Relaxed structures: Al5P2As3

In Al5P2As3, a fraction x of the Al atoms was replaced by Ga. Every composition used one cell of 10 atoms with 5 of these sites, and the atoms and the lattice relaxed.

Al4GaP2As3 (Cm), relaxed in PBEsol (VASP):
{"group": "Cm", "cell": {"a": 20.549, "b": 3.955, "c": 5.586, "beta": 105.75}, "sites": [["Al", "2a", 0.1031, 0.5, 0.5964], ["Al", "2a", 0.2035, 0, 0.2135], ["Al", "2a", 0.2967, 0.5, 0.8068], ["Al", "2a", 0.4999, 0.5, 0.9931], ["As", "2a", 0.1032, 0, 0.8538], ["As", "2a", 0.397, 0.5, 0.6467], ["As", "2a", 0.4997, 0, 0.2491], ["Ga", "2a", 0.3967, 0, 0.3898], ["P", "2a", 0.2016, 0.5, 0.4519], ["P", "2a", 0.2986, 0, 0.0489]]}

Al2Ga3P2As3 (Cm), relaxed in r2SCAN (VASP):
{"group": "Cm", "cell": {"a": 20.533, "b": 3.951, "c": 5.579, "beta": 105.77}, "sites": [["Al", "2a", 0.2032, 0, 0.1932], ["Al", "2a", 0.3968, 0, 0.4031], ["As", "2a", 0.1029, 0, 0.3526], ["As", "2a", 0.3972, 0.5, 0.1476], ["As", "2a", 0.5, 0, 0.7505], ["Ga", "2a", 0.0001, 0, 0.0066], ["Ga", "2a", 0.103, 0.5, 0.6099], ["Ga", "2a", 0.2968, 0.5, 0.7876], ["P", "2a", 0.2016, 0.5, 0.9514], ["P", "2a", 0.2984, 0, 0.5475]]}

Al2Ga3P2As3 (Cm), relaxed in PBEsol (VASP):
{"group": "Cm", "cell": {"a": 20.514, "b": 3.949, "c": 5.575, "beta": 105.76}, "sites": [["Al", "2a", 0.2033, 0, 0.1927], ["Al", "2a", 0.3967, 0, 0.4037], ["As", "2a", 0.0003, 0.5, 0.7511], ["As", "2a", 0.1029, 0, 0.3529], ["As", "2a", 0.3969, 0.5, 0.1465], ["Ga", "2a", 0.0001, 0, 0.0069], ["Ga", "2a", 0.1033, 0.5, 0.6101], ["Ga", "2a", 0.2966, 0.5, 0.7868], ["P", "2a", 0.2016, 0.5, 0.9507], ["P", "2a", 0.2983, 0, 0.5485]]}

AlGa4P2As3 (Cm), relaxed in r2SCAN (VASP):
{"group": "Cm", "cell": {"a": 20.514, "b": 3.949, "c": 5.578, "beta": 105.75}, "sites": [["Al", "2a", 0.2967, 0.5, 0.7862], ["As", "2a", 0, 0.5, 0.7514], ["As", "2a", 0.1028, 0, 0.3532], ["As", "2a", 0.397, 0.5, 0.1465], ["Ga", "2a", 0.0001, 0, 0.0069], ["Ga", "2a", 0.1031, 0.5, 0.6103], ["Ga", "2a", 0.2031, 0, 0.1934], ["Ga", "2a", 0.3971, 0, 0.4034], ["P", "2a", 0.2015, 0.5, 0.9507], ["P", "2a", 0.2985, 0, 0.5479]]}

AlGa4P2As3 (Cm), relaxed in PBEsol (VASP):
{"group": "Cm", "cell": {"a": 20.489, "b": 3.945, "c": 5.571, "beta": 105.76}, "sites": [["Al", "2a", 0.2965, 0.5, 0.7856], ["As", "2a", 0, 0.5, 0.7513], ["As", "2a", 0.103, 0, 0.3535], ["As", "2a", 0.3971, 0.5, 0.1468], ["Ga", "2a", 0.0002, 0, 0.0073], ["Ga", "2a", 0.1032, 0.5, 0.6106], ["Ga", "2a", 0.2032, 0, 0.193], ["Ga", "2a", 0.397, 0, 0.4037], ["P", "2a", 0.2014, 0.5, 0.9512], ["P", "2a", 0.2984, 0, 0.547]]}

Ga5P2As3 (Imm2), relaxed in r2SCAN (VASP):
{"group": "Imm2", "cell": {"a": 3.946, "b": 19.737, "c": 5.575}, "sites": [["As", "2a", 0, 0, 0.7493], ["As", "4d", 0, 0.3971, 0.7501], ["Ga", "2b", 0, 0.5, 0.9936], ["Ga", "4d", 0, 0.1032, 0.9933], ["Ga", "4d", 0, 0.2967, 0.0096], ["P", "4d", 0, 0.2015, 0.7506]]}

Ga5P2As3 (Imm2), relaxed in PBEsol (VASP):
{"group": "Imm2", "cell": {"a": 3.94, "b": 19.701, "c": 5.564}, "sites": [["As", "2a", 0, 0, 0.2505], ["As", "4d", 0, 0.3969, 0.2498], ["Ga", "2b", 0, 0.5, 0.0067], ["Ga", "4d", 0, 0.1034, 0.0071], ["Ga", "4d", 0, 0.2965, 0.9898], ["P", "4d", 0, 0.2016, 0.2496]]}
